Crystal record: InLi3Se2 (Cmme)

InLi3Se2 was modelled from InCu3O2 (Cmme; itself made from Cu2O by substitution) by replacing Cu by Li, then replacing O by Se.

PBEsol: plane-wave DFT (VASP), gave the structure
SevenNet-l3i5: machine-learned potential, relaxed for itself

Computing times, on virtual CPUs of a shared server
Method | k-points | One run
PBEsol (VASP) | 5×5×3 | 4.7 min on 1 CPU
SCAN (VASP) | 5×5×3 | 6.7 min on 2 CPUs
SevenNet-l3i5 | n/a | under 1 s on 1 CPU
One run is the wall time to compute the 12-atom cell from scratch, at fixed geometry with those k-points, plus any analysis of its bands, orbitals and charges, which differs between methods.

A machine-learned potential finds that this structure, once disturbed, distorts and gains at least 184 meV per atom.

The crystal is orthorhombic (Cmme). Its primitive cell in extended XYZ format, in Å:
12
Lattice="4.7631 -3.6694 0 4.7631 3.6694 0 0 0 10.0087" pbc="T T T"
Se 4.763 1.835 1.505
Se 4.763 -1.835 8.504
Se 4.763 1.835 5.519
Se 4.763 -1.835 4.489
Li 4.763 0.347 3.387
Li 4.763 3.322 3.387
Li 4.763 -0.347 6.622
Li 2.382 -1.835 5.004
Li 2.382 1.835 5.004
Li 4.763 -3.322 6.622
In 2.382 -1.835 0
In 2.382 1.835 0

Formation energy (eV/atom): PBEsol gives −0.634, SevenNet-l3i5 gives −0.699
Volume per atom (Å³): PBEsol gives 29.15, SevenNet-l3i5 gives 30.46
Highest TO phonon at Γ (cm⁻¹): SevenNet-l3i5 gives 458

It has no band gap in PBEsol.

At 0 K, local-orbital revPBE+D3(BJ) in the program CP2K finds it unstable, with imaginary vibration at the zone centre (down to 116i cm⁻¹).